Relaxed structures: Sr2Au4Ge3Sb

In Sr2Au4Ge3Sb, one Sr atom in 6 was replaced by Ca or La. All runs used one cell of 30 atoms, in which the atoms and the lattice relaxed.

Sr2Au4Ge3Sb (C222), relaxed in r2SCAN:
{"group": "C222", "cell": {"a": 6.406, "b": 6.407, "c": 11.009}, "sites": [["Au", "2a", 0, 0, 0], ["Au", "2b", 0, 0.5, 0], ["Au", "4k", 0.25, 0.25, 0.6478], ["Ge", "2c", 0, 0.5, 0.5], ["Ge", "4k", 0.25, 0.25, 0.8756], ["Sb", "2d", 0, 0, 0.5], ["Sr", "4k", 0.25, 0.25, 0.2368]]}

Sr2Au4Ge3Sb (C222), relaxed in PBEsol:
{"group": "C222", "cell": {"a": 6.35, "b": 6.351, "c": 10.939}, "sites": [["Au", "2a", 0, 0, 0], ["Au", "2b", 0, 0.5, 0], ["Au", "4k", 0.25, 0.25, 0.3527], ["Ge", "2c", 0, 0.5, 0.5], ["Ge", "4k", 0.25, 0.25, 0.1246], ["Sb", "2d", 0, 0, 0.5], ["Sr", "4k", 0.25, 0.25, 0.7633]]}

Sr2Au4Ge3Sb (C222), relaxed in HSE06:
{"group": "C222", "cell": {"a": 6.376, "b": 6.389, "c": 11.107}, "sites": [["Au", "2a", 0, 0, 0], ["Au", "2b", 0, 0.5, 0], ["Au", "4k", 0.25, 0.25, 0.3515], ["Ge", "2c", 0, 0.5, 0.5], ["Ge", "4k", 0.25, 0.25, 0.1247], ["Sb", "2d", 0, 0, 0.5], ["Sr", "4k", 0.25, 0.25, 0.764]]}

Ca substituting for Sr in Sr2Au4Ge3Sb (C222), 1 in 6, relaxed in r2SCAN:
30
Lattice="4.5113 -4.5085 0 4.5107 9.0164 0 0 0 11.0364" pbc="T T T"
Au 4.511 0 0
Au 2.255 2.254 0.003
Au 6.78 2.261 0.016
Au 4.516 4.526 0.026
Au 6.753 6.755 0.016
Au 4.505 8.998 0.026
Ge 2.247 -0.013 1.383
Ge 2.264 4.521 1.383
Ge 6.766 4.508 1.395
Ca 4.511 6.762 2.517
Sr 4.518 -2.257 2.617
Sr 4.505 2.257 2.617
Au 2.235 -0.058 3.879
Au 6.787 0.057 3.879
Au 6.766 4.508 3.879
Sb 4.511 0 5.511
Ge 2.255 2.254 5.494
Ge 6.777 2.264 5.51
Sb 4.516 4.517 5.507
Ge 6.756 6.752 5.51
Sb 4.506 9.007 5.507
Au 4.525 -2.257 7.161
Au 4.497 2.257 7.161
Au 4.511 6.762 7.16
Sr 2.258 -0.001 8.427
Sr 6.764 0.001 8.427
Sr 6.766 4.508 8.424
Ge 4.504 -2.265 9.671
Ge 4.519 2.264 9.671
Ge 4.511 6.762 9.657

Ca substituting for Sr in Sr2Au4Ge3Sb (C222), 1 in 6, relaxed in PBEsol:
30
Lattice="4.4713 -4.4692 0 4.475 8.942 0 0 0 10.9667" pbc="T T T"
Au 4.473 0.001 0.001
Au 2.237 2.236 0.004
Au 6.724 2.244 0.015
Au 4.48 4.49 0.022
Au 6.696 6.7 0.015
Au 4.469 8.924 0.022
Ge 2.23 -0.008 1.375
Ge 2.244 4.48 1.375
Ge 6.71 4.472 1.387
Ca 4.474 6.707 2.505
Sr 4.475 -2.238 2.599
Sr 4.47 2.24 2.599
Au 2.22 -0.044 3.859
Au 6.725 0.046 3.859
Au 6.71 4.472 3.861
Sb 4.473 0.001 5.478
Ge 2.237 2.236 5.463
Ge 6.715 2.245 5.477
Sb 4.477 4.478 5.474
Ge 6.705 6.699 5.477
Sb 4.472 8.936 5.474
Au 4.483 -2.236 7.111
Au 4.462 2.238 7.111
Au 4.474 6.707 7.104
Sr 2.239 0 8.376
Sr 6.706 0.003 8.376
Sr 6.71 4.472 8.372
Ge 4.464 -2.244 9.609
Ge 4.481 2.247 9.609
Ge 4.474 6.707 9.59

Ca substituting for Sr in Sr2Au4Ge3Sb (C222), 1 in 6, relaxed in HSE06:
30
Lattice="4.4891 -4.4883 0 4.5076 8.9951 0 0 0 11.1299" pbc="T T T"
Au 4.495 0.006 0.002
Au 2.251 2.25 0.005
Au 6.752 2.263 0.015
Au 4.506 4.511 0.022
Au 6.746 6.745 0.015
Au 4.503 8.985 0.022
Ge 2.241 -0.008 1.398
Ge 2.261 4.508 1.398
Ge 6.749 4.504 1.407
Ca 4.504 6.748 2.525
Sr 4.498 -2.244 2.633
Sr 4.493 2.256 2.633
Au 2.227 -0.045 3.906
Au 6.764 0.057 3.906
Au 6.749 4.504 3.903
Ge 2.251 2.25 5.542
Sb 4.495 0.006 5.558
Ge 6.756 2.265 5.555
Sb 4.507 4.512 5.557
Ge 6.742 6.742 5.555
Sb 4.502 8.984 5.557
Au 4.505 -2.244 7.224
Au 4.485 2.256 7.224
Au 4.504 6.748 7.235
Sr 2.25 0.002 8.508
Sr 6.74 0.01 8.508
Sr 6.749 4.504 8.507
Ge 4.487 -2.249 9.746
Ge 4.504 2.261 9.746
Ge 4.504 6.748 9.743

La substituting for Sr in Sr2Au4Ge3Sb (C222), 1 in 6, relaxed in r2SCAN:
30
Lattice="4.5338 -4.5386 0 4.5106 9.0541 0 0 0 10.9808" pbc="T T T"
Au 6.795 2.248 0.015
Au 4.514 4.531 0.017
Au 6.768 6.791 0.015
Au 4.515 9.046 0.017
Ge 2.252 -0.016 1.368
Ge 2.266 4.539 1.368
Ge 6.781 4.519 1.372
Sr 4.547 -2.266 2.6
Sr 4.505 2.251 2.6
La 4.515 6.789 2.577
Au 2.238 -0.068 3.87
Au 6.815 0.053 3.87
Au 6.781 4.519 3.873
Sb 4.526 -0.008 5.463
Ge 2.259 2.262 5.453
Ge 6.801 2.268 5.493
Sb 4.527 4.525 5.495
Sb 9.036 4.514 5.495
Ge 6.762 6.771 5.493
Au 4.544 -2.254 7.109
Au 4.508 2.238 7.109
Au 4.515 6.789 7.112
Sr 2.269 -0.001 8.381
Sr 6.783 -0.015 8.381
Sr 6.781 4.519 8.387
Ge 4.513 -2.294 9.618
Ge 4.539 2.279 9.618
Ge 4.515 6.789 9.614
Au 4.526 -0.008 10.978
Au 2.259 2.262 10.971

La substituting for Sr in Sr2Au4Ge3Sb (C222), 1 in 6, relaxed in PBEsol:
30
Lattice="4.4954 -4.5002 0 4.4683 8.9734 0 0 0 10.9024" pbc="T T T"
Au 6.737 2.228 0.015
Au 4.475 4.492 0.017
Au 6.705 6.727 0.015
Au 4.471 8.963 0.017
Ge 2.233 -0.015 1.359
Ge 2.244 4.497 1.359
Ge 6.721 4.478 1.366
Sr 4.505 -2.249 2.582
Sr 4.468 2.231 2.582
La 4.473 6.728 2.568
Au 2.219 -0.06 3.847
Au 6.754 0.042 3.847
Au 6.721 4.478 3.853
Sb 4.486 -0.009 5.425
Ge 2.239 2.241 5.414
Ge 6.739 2.243 5.452
Sb 4.484 4.485 5.455
Sb 8.957 4.471 5.455
Ge 6.702 6.712 5.452
Au 4.502 -2.238 7.049
Au 4.47 2.22 7.049
Au 4.473 6.728 7.055
Sr 2.249 -0.001 8.321
Sr 6.724 -0.017 8.321
Sr 6.721 4.478 8.326
Ge 4.474 -2.275 9.547
Ge 4.499 2.257 9.547
Ge 4.473 6.728 9.543
Au 4.486 -0.009 10.9
Au 2.239 2.241 10.894

La substituting for Sr in Sr2Au4Ge3Sb (C222), 1 in 6, relaxed in HSE06:
30
Lattice="4.5148 -4.521 0 4.5014 9.0286 0 0 0 11.0635" pbc="T T T"
Au 4.51 -0.004 0.003
Au 6.775 2.247 0.013
Au 4.504 4.521 0.014
Au 6.747 6.773 0.013
Au 4.504 9.02 0.014
Ge 2.238 -0.019 1.382
Ge 2.268 4.531 1.382
Ge 6.761 4.51 1.39
Sr 4.53 -2.255 2.612
Sr 4.491 2.246 2.612
La 4.504 6.77 2.577
Au 2.23 -0.067 3.892
Au 6.791 0.058 3.892
Au 6.761 4.51 3.901
Sb 4.51 -0.004 5.503
Ge 2.253 2.256 5.49
Ge 6.783 2.265 5.53
Sb 4.513 4.517 5.533
Sb 9.009 4.503 5.533
Ge 6.739 6.755 5.53
Au 4.529 -2.242 7.172
Au 4.491 2.233 7.172
Au 4.504 6.77 7.175
Sr 2.262 0 8.454
Sr 6.759 -0.009 8.454
Sr 6.761 4.51 8.455
Ge 4.492 -2.289 9.691
Ge 4.528 2.28 9.691
Ge 4.504 6.77 9.685
Au 2.253 2.256 11.06
